Relaxed structures: RuGe4

In RuGe4, every Ru atom was replaced by Co, Cu or Pt. Each began in the structure of RuGe4, and the atoms and the lattice relaxed within its symmetry.

RuGe4 (P3121), relaxed in r2SCAN+rVV10 (our DFT code):
{"group": "P3_121", "cell": {"a": 6.151, "c": 7.88}, "sites": [["Ge", "3b", 0, 0.0716, "1/6"], ["Ge", "3b", 0, 0.6092, "1/6"], ["Ge", "6c", 0.2315, 0.4864, 0.9432], ["Ru", "3a", 0, 0.3089, "2/3"]]}

CoGe4 (P3121), relaxed in PBEsol (our DFT code):
{"group": "P3_121", "cell": {"a": 6.015, "c": 7.599}, "sites": [["Co", "3a", 0, 0.3144, "2/3"], ["Ge", "3b", 0, 0.0755, "1/6"], ["Ge", "3b", 0, 0.6224, "1/6"], ["Ge", "6c", 0.2346, 0.496, 0.9345]]}

CoGe4 (P3121), relaxed in BEEF-vdW (VASP):
{"group": "P3_121", "cell": {"a": 6.143, "c": 7.758}, "sites": [["Co", "3a", 0, 0.3162, "2/3"], ["Ge", "3b", 0, 0.0704, "1/6"], ["Ge", "3b", 0, 0.6202, "1/6"], ["Ge", "6c", 0.2348, 0.4958, 0.9346]]}

CoGe4 (P3121), relaxed in r2SCAN+rVV10 (our DFT code):
{"group": "P3_121", "cell": {"a": 6.031, "c": 7.607}, "sites": [["Co", "3a", 0, 0.3177, "2/3"], ["Ge", "3b", 0, 0.0632, "1/6"], ["Ge", "3b", 0, 0.6163, "1/6"], ["Ge", "6c", 0.2334, 0.4927, 0.9374]]}

CoGe4 (P3121), relaxed in HSE06 (our DFT code):
{"group": "P3_121", "cell": {"a": 6.03, "c": 7.606}, "sites": [["Co", "3a", 0, 0.3202, "2/3"], ["Ge", "3b", 0, 0.0647, "1/6"], ["Ge", "3b", 0, 0.6185, "1/6"], ["Ge", "6c", 0.2336, 0.4949, 0.9345]]}

CuGe4 (P3121), relaxed in PBEsol (our DFT code):
{"group": "P3_121", "cell": {"a": 6.086, "c": 8.161}, "sites": [["Cu", "3a", 0, 0.3003, "2/3"], ["Ge", "3b", 0, 0.0925, "1/6"], ["Ge", "3b", 0, 0.6059, "1/6"], ["Ge", "6c", 0.2353, 0.4974, 0.9388]]}

CuGe4 (P3121), relaxed in BEEF-vdW (VASP):
{"group": "P3_121", "cell": {"a": 6.231, "c": 8.441}, "sites": [["Cu", "3a", 0, 0.298, "2/3"], ["Ge", "3b", 0, 0.0864, "1/6"], ["Ge", "3b", 0, 0.5942, "1/6"], ["Ge", "6c", 0.2381, 0.4945, 0.9394]]}

CuGe4 (P3121), relaxed in r2SCAN+rVV10 (our DFT code):
{"group": "P3_121", "cell": {"a": 6.112, "c": 8.216}, "sites": [["Cu", "3a", 0, 0.3035, "2/3"], ["Ge", "3b", 0, 0.0719, "1/6"], ["Ge", "3b", 0, 0.5913, "1/6"], ["Ge", "6c", 0.2372, 0.4939, 0.9428]]}

CuGe4 (P3121), relaxed in HSE06 (our DFT code):
{"group": "P3_121", "cell": {"a": 6.124, "c": 8.32}, "sites": [["Cu", "3a", 0, 0.299, "2/3"], ["Ge", "3b", 0, 0.0824, "1/6"], ["Ge", "3b", 0, 0.5875, "1/6"], ["Ge", "6c", 0.2379, 0.4941, 0.9395]]}

PtGe4 (P3121), relaxed in BEEF-vdW (VASP):
{"group": "P3_121", "cell": {"a": 6.414, "c": 8.029}, "sites": [["Ge", "3b", 0, 0.1011, "1/6"], ["Ge", "3b", 0, 0.6266, "1/6"], ["Ge", "6c", 0.2152, 0.4855, 0.9548], ["Pt", "3a", 0, 0.315, "2/3"]]}

PtGe4 (P3121), relaxed in r2SCAN+rVV10 (our DFT code):
{"group": "P3_121", "cell": {"a": 6.288, "c": 7.798}, "sites": [["Ge", "3b", 0, 0.1008, "1/6"], ["Ge", "3b", 0, 0.6286, "1/6"], ["Ge", "6c", 0.2108, 0.4838, 0.9594], ["Pt", "3a", 0, 0.3181, "2/3"]]}

PtGe4 (P3121), relaxed in HSE06 (our DFT code):
{"group": "P3_121", "cell": {"a": 6.291, "c": 7.812}, "sites": [["Ge", "3b", 0, 0.1038, "1/6"], ["Ge", "3b", 0, 0.6312, "1/6"], ["Ge", "6c", 0.2109, 0.4855, 0.9579], ["Pt", "3a", 0, 0.3192, "2/3"]]}

CoGe4 (P3121), held on the lattice of RuGe4, relaxed in r2SCAN (our DFT code):
{"group": "P3_121", "cell": {"a": 6.177, "c": 7.901}, "sites": [["Co", "3a", 0, 0.3227, "2/3"], ["Ge", "3b", 0, 0.0449, "1/6"], ["Ge", "3b", 0, 0.607, "1/6"], ["Ge", "6c", 0.2355, 0.4919, 0.9356]]}

CoGe4 (P3121), held on the lattice of RuGe4, relaxed in PBEsol (our DFT code):
{"group": "P3_121", "cell": {"a": 6.135, "c": 7.87}, "sites": [["Co", "3a", 0, 0.3169, "2/3"], ["Ge", "3b", 0, 0.0639, "1/6"], ["Ge", "3b", 0, 0.617, "1/6"], ["Ge", "6c", 0.2365, 0.4953, 0.933]]}

CoGe4 (P3121), held on the lattice of RuGe4, relaxed in BEEF-vdW (VASP):
{"group": "P3_121", "cell": {"a": 6.265, "c": 8.005}, "sites": [["Co", "3a", 0, 0.319, "2/3"], ["Ge", "3b", 0, 0.0584, "1/6"], ["Ge", "3b", 0, 0.6147, "1/6"], ["Ge", "6c", 0.2367, 0.4952, 0.9332]]}

CoGe4 (P3121), held on the lattice of RuGe4, relaxed in r2SCAN+rVV10 (our DFT code):
{"group": "P3_121", "cell": {"a": 6.151, "c": 7.879}, "sites": [["Co", "3a", 0, 0.3216, "2/3"], ["Ge", "3b", 0, 0.0486, "1/6"], ["Ge", "3b", 0, 0.6086, "1/6"], ["Ge", "6c", 0.2351, 0.4921, 0.9358]]}

CoGe4 (P3121), held on the lattice of RuGe4, relaxed in HSE06 (our DFT code):
{"group": "P3_121", "cell": {"a": 6.145, "c": 7.881}, "sites": [["Co", "3a", 0, 0.3252, "2/3"], ["Ge", "3b", 0, 0.0507, "1/6"], ["Ge", "3b", 0, 0.6109, "1/6"], ["Ge", "6c", 0.2348, 0.4945, 0.9326]]}
